Relaxed structures: MgCdZnO3

The amount of Ag in MgCdZnO3 was varied, by putting it in place of one Cd atom (site 1 of 2) in cells of 36 and 24 atoms. In each cell the atoms and the lattice relaxed.

MgCdZnO3 (Cm), relaxed in r2SCAN (VASP):
{"group": "Cm", "cell": {"a": 12.342, "b": 3.341, "c": 7.998, "beta": 105.0}, "sites": [["Cd", "2a", 0.1042, 0, 0.2178], ["Cd", "2a", 0.278, 0.5, 0.5637], ["Mg", "2a", 0.0514, 0, 0.6216], ["Mg", "2a", 0.4464, 0, 0.8874], ["O", "2a", 0.0962, 0.5, 0.0427], ["O", "2a", 0.1399, 0.5, 0.6904], ["O", "2a", 0.2703, 0, 0.3893], ["O", "2a", 0.3232, 0, 0.0116], ["O", "2a", 0.4382, 0.5, 0.7563], ["O", "2a", 0.4763, 0.5, 0.3652], ["Zn", "2a", 0.2261, 0.5, 0.9438], ["Zn", "2a", 0.3892, 0, 0.2709]]}

MgCdZnO3 (Cm), relaxed in PBEsol (VASP):
{"group": "Cm", "cell": {"a": 12.325, "b": 3.343, "c": 7.988, "beta": 105.12}, "sites": [["Cd", "2a", 0.1044, 0, 0.2177], ["Cd", "2a", 0.2778, 0.5, 0.5639], ["Mg", "2a", 0.0517, 0, 0.6208], ["Mg", "2a", 0.4459, 0, 0.8878], ["O", "2a", 0.0968, 0.5, 0.0437], ["O", "2a", 0.1405, 0.5, 0.6907], ["O", "2a", 0.2704, 0, 0.3904], ["O", "2a", 0.3224, 0, 0.012], ["O", "2a", 0.4381, 0.5, 0.7559], ["O", "2a", 0.476, 0.5, 0.3632], ["Zn", "2a", 0.2264, 0.5, 0.9437], ["Zn", "2a", 0.3889, 0, 0.2707]]}

Ag substituting for Cd (site 1 of 2) in MgCdZnO3 (Cm), 16.7% Ag, spin-polarized, relaxed in r2SCAN (VASP):
36
Lattice="6.1753 -4.9725 -0.0463 6.1753 4.9725 -0.0463 -2.0881 0 7.755" pbc="T T T"
Zn 9.39 -1.633 0.361
Zn 3.253 0 0.402
Zn 9.39 1.633 0.361
Mg 6.617 -3.332 0.821
Mg 6.565 0 0.826
Mg 6.617 3.332 0.821
O 6.418 -1.67 1.838
O 6.418 1.67 1.838
O 0.273 0 1.894
O 3.775 -3.316 2.346
O 3.795 0 2.349
O 3.775 3.316 2.346
Mg 10.927 0 2.809
Mg 4.742 -1.666 2.891
Mg 4.742 1.666 2.891
Cd 8.012 -1.613 3.34
Cd 8.012 1.613 3.34
Cd 1.847 0 3.385
O 1.578 -1.674 4.721
O 7.763 0 4.73
O 1.578 1.674 4.721
O -0.958 0 4.835
O 5.121 -1.662 4.875
O 5.121 1.662 4.875
Zn 6.036 -3.319 5.577
Zn 6.045 0 5.59
Zn 6.036 3.319 5.577
Cd 3.263 -1.71 6.044
Ag 9.638 0 6.049
Cd 3.263 1.71 6.044
O 2.945 -3.378 7.419
O 2.966 0 7.356
O 2.945 3.378 7.419
O 0.109 -1.664 7.631
O 6.232 0 7.606
O 0.109 1.664 7.631

Ag substituting for Cd (site 1 of 2) in MgCdZnO3 (Cm), 16.7% Ag, spin-polarized, relaxed in PBEsol (VASP):
36
Lattice="6.1674 -4.9713 -0.0518 6.1674 4.9713 -0.0518 -2.0924 0 7.7421" pbc="T T T"
Zn 9.385 -1.631 0.351
Zn 3.255 0 0.395
Zn 9.385 1.631 0.351
Mg 6.616 -3.331 0.805
Mg 6.564 0 0.815
Mg 6.616 3.331 0.805
O 6.407 -1.669 1.835
O 6.407 1.669 1.835
O 0.27 0 1.893
O 3.756 -3.315 2.342
O 3.781 0 2.339
O 3.756 3.315 2.342
Mg 10.904 0 2.795
Mg 4.727 -1.666 2.888
Mg 4.727 1.666 2.888
Cd 7.996 -1.608 3.327
Cd 7.996 1.608 3.327
Cd 1.842 0 3.373
O 1.565 -1.675 4.699
O 7.759 0 4.726
O 1.565 1.675 4.699
O -0.963 0 4.838
O 5.108 -1.657 4.877
O 5.108 1.657 4.877
Zn 6.02 -3.316 5.563
Zn 6.032 0 5.581
Zn 6.02 3.316 5.563
Cd 3.244 -1.716 6.028
Ag 9.629 0 6.014
Cd 3.244 1.716 6.028
O 2.956 0 7.326
O 2.932 -3.376 7.394
O 2.932 3.376 7.394
O 0.117 -1.663 7.612
O 6.229 0 7.585
O 0.117 1.663 7.612

Ag substituting for Cd (site 1 of 2) in MgCdZnO3 (Cm), 25% Ag, spin-polarized, relaxed in r2SCAN (VASP):
24
Lattice="-6.1253 1.5812 0.0568 0.0792 6.621 -0.0479 2.0663 -3.2294 -7.7445" pbc="T T T"
Zn -0.787 -1.654 -7.337
Zn -0.875 1.716 -7.29
Mg -3.612 -0.042 -6.85
Mg -3.613 3.331 -6.836
O -3.768 1.645 -5.855
O -3.744 4.972 -5.802
O -0.298 -1.578 -5.375
O -0.295 1.741 -5.36
Mg 0.67 0.078 -4.884
Mg 0.7 3.385 -4.834
Cd -2.225 1.62 -4.295
Cd -2.128 5.01 -4.348
O -2.457 3.346 -3.018
O -2.445 0.007 -2.879
O -5.016 1.714 -2.877
O -5.065 5 -2.794
Zn -4.158 3.345 -2.091
Zn -4.108 6.633 -2.106
Ag -0.554 -0.286 -1.669
Cd -0.797 3.233 -1.664
O -1.062 1.537 -0.377
O -1.147 4.953 -0.311
O -3.919 3.256 -0.093
O -3.947 6.603 -0.098

Ag substituting for Cd (site 1 of 2) in MgCdZnO3 (Cm), 25% Ag, spin-polarized, relaxed in PBEsol (VASP):
24
Lattice="-6.116 1.5796 0.0584 0.0808 6.6208 -0.0474 2.0645 -3.2293 -7.7277" pbc="T T T"
Zn -0.779 -1.653 -7.332
Zn -0.87 1.715 -7.274
Mg -3.597 -0.047 -6.842
Mg -3.595 3.328 -6.82
O -3.76 1.639 -5.837
O -3.738 4.971 -5.781
O -0.309 -1.581 -5.37
O -0.303 1.739 -5.347
Mg 0.662 0.074 -4.871
Mg 0.691 3.384 -4.816
Cd -2.222 1.614 -4.284
Cd -2.126 5.02 -4.334
O -2.456 3.345 -3.022
O -2.434 0.01 -2.862
O -5.015 1.717 -2.856
O -5.057 5 -2.772
Zn -4.154 3.348 -2.083
Zn -4.102 6.636 -2.095
Ag -0.542 -0.301 -1.662
Cd -0.803 3.243 -1.662
O -1.057 1.53 -0.4
O -1.145 4.952 -0.311
O -3.898 3.256 -0.096
O -3.923 6.604 -0.096
